Relaxed structures: MgCdCl2

In MgCdCl2, a fraction x of the Cd atoms was replaced by Zn. Every composition used one cell of 12 atoms with 3 of these sites, and the atoms and the lattice relaxed.

MgCdCl2 (C2/m), relaxed in HSE06:
{"group": "C2/m", "cell": {"a": 6.274, "b": 3.622, "c": 10.873, "beta": 101.12}, "sites": [["Cd", "2d", 0, 0.5, 0.5], ["Cl", "4i", 0.2096, 0.5, 0.1284], ["Mg", "2a", 0, 0, 0]]}

MgCdCl2 (started in C2/m), relaxed in PBEsol (doubtful: it relaxed to a cell whose proportions differ from the given one's by over 8%):
{"group": "R-3m", "cell": {"a": 3.558, "c": 28.765}, "sites": [["Cd", "3b", 0, 0, 0.5], ["Cl", "6c", 0, 0, 0.2848], ["Mg", "3a", 0, 0, 0]]}

MgCdCl2 (C2/m), relaxed in r2SCAN (doubtful: it relaxed to a cell whose proportions differ from the given one's by over 8%):
{"group": "C2/m", "cell": {"a": 6.226, "b": 3.594, "c": 9.94, "beta": 102.06}, "sites": [["Cd", "2d", 0, 0.5, 0.5], ["Cl", "4i", 0.2141, 0.5, 0.1423], ["Mg", "2a", 0, 0, 0]]}

Mg3ZnCd2Cl6 (C2/m), relaxed in PBEsol (doubtful: it relaxed to a cell whose proportions differ from the given one's by over 8%):
{"group": "C2/m", "cell": {"a": 6.154, "b": 10.659, "c": 9.739, "beta": 102.15}, "sites": [["Cd", "4h", 0, 0.3336, 0.5], ["Cl", "4i", 0.2154, 0, 0.1468], ["Cl", "8j", 0.2156, 0.3334, 0.1467], ["Mg", "2b", 0, 0.5, 0], ["Mg", "4g", 0, 0.1667, 0], ["Zn", "2c", 0, 0, 0.5]]}

Mg3ZnCd2Cl6 (C2/m), relaxed in r2SCAN (doubtful: it relaxed to a cell whose proportions differ from the given one's by over 8%):
{"group": "C2/m", "cell": {"a": 6.218, "b": 10.77, "c": 9.893, "beta": 102.09}, "sites": [["Cd", "4h", 0, 0.3341, 0.5], ["Cl", "4i", 0.2143, 0, 0.1432], ["Cl", "8j", 0.2144, 0.3334, 0.1432], ["Mg", "2b", 0, 0.5, 0], ["Mg", "4g", 0, 0.1667, 0], ["Zn", "2c", 0, 0, 0.5]]}

Mg3Zn2CdCl6 (C2/m), unstable to distortion according to a learned potential, relaxed in PBEsol (doubtful: it relaxed to a cell whose proportions differ from the given one's by over 8%):
{"group": "C2/m", "cell": {"a": 6.098, "b": 10.847, "c": 9.561, "beta": 101.27}, "sites": [["Cd", "2d", 0, 0.5, 0.5], ["Cl", "4i", 0.211, 0.5, 0.1485], ["Cl", "8j", 0.2106, 0.1668, 0.1484], ["Mg", "2a", 0, 0, 0], ["Mg", "4g", 0, 0.3338, 0], ["Zn", "4h", 0, 0.2361, 0.5]]}

Mg3Zn2CdCl6 (C2/m), unstable to distortion according to a learned potential, relaxed in r2SCAN (doubtful: it relaxed to a cell whose proportions differ from the given one's by over 8%):
{"group": "C2/m", "cell": {"a": 6.155, "b": 10.929, "c": 9.761, "beta": 101.32}, "sites": [["Cd", "2d", 0, 0.5, 0.5], ["Cl", "4i", 0.211, 0.5, 0.1447], ["Cl", "8j", 0.2106, 0.1667, 0.1443], ["Mg", "2a", 0, 0, 0], ["Mg", "4g", 0, 0.3338, 0], ["Zn", "4h", 0, 0.2376, 0.5]]}

MgZnCl2 (C2/m), relaxed in HSE06:
{"group": "C2/m", "cell": {"a": 6.256, "b": 3.612, "c": 10.681, "beta": 101.25}, "sites": [["Cl", "4i", 0.2103, 0.5, 0.1311], ["Mg", "2a", 0, 0, 0], ["Zn", "2d", 0, 0.5, 0.5]]}

MgZnCl2 (started in C2/m), relaxed in PBEsol (doubtful: it relaxed to a cell whose proportions differ from the given one's by over 8%):
{"group": "R-3m", "cell": {"a": 3.55, "c": 27.976}, "sites": [["Cl", "6c", 0, 0, 0.2834], ["Mg", "3a", 0, 0, 0], ["Zn", "3b", 0, 0, 0.5]]}

MgZnCl2 (started in C2/m), relaxed in r2SCAN (doubtful: it relaxed to a cell whose proportions differ from the given one's by over 8%):
{"group": "R-3m", "cell": {"a": 3.59, "c": 28.638}, "sites": [["Cl", "6c", 0, 0, 0.285], ["Mg", "3a", 0, 0, 0], ["Zn", "3b", 0, 0, 0.5]]}
